Relaxed structures: In6Se7

In In6Se7, every In atom was replaced by Al or Ga. Each began in the structure of In6Se7, and the atoms and the lattice relaxed within its symmetry.

Al6Se7 (P21/m), held on the lattice of In6Se7, relaxed in PBE (VASP):
{"group": "P2_1/m", "cell": {"a": 9.62, "b": 4.143, "c": 18.073, "beta": 100.85}, "sites": [["Al", "2e", 0.0169, 0.25, 0.4246], ["Al", "2e", 0.0643, 0.75, 0.1107], ["Al", "2e", 0.1727, 0.25, 0.8294], ["Al", "2e", 0.3655, 0.25, 0.0438], ["Al", "2e", 0.3689, 0.75, 0.2605], ["Al", "2e", 0.3983, 0.75, 0.4416], ["Se", "2e", 0.1413, 0.25, 0.5584], ["Se", "2e", 0.1628, 0.75, 0.3704], ["Se", "2e", 0.174, 0.75, 0.754], ["Se", "2e", 0.1899, 0.75, 0.002], ["Se", "2e", 0.2393, 0.25, 0.1652], ["Se", "2e", 0.4379, 0.25, 0.9147], ["Se", "2e", 0.4679, 0.75, 0.5807]]}
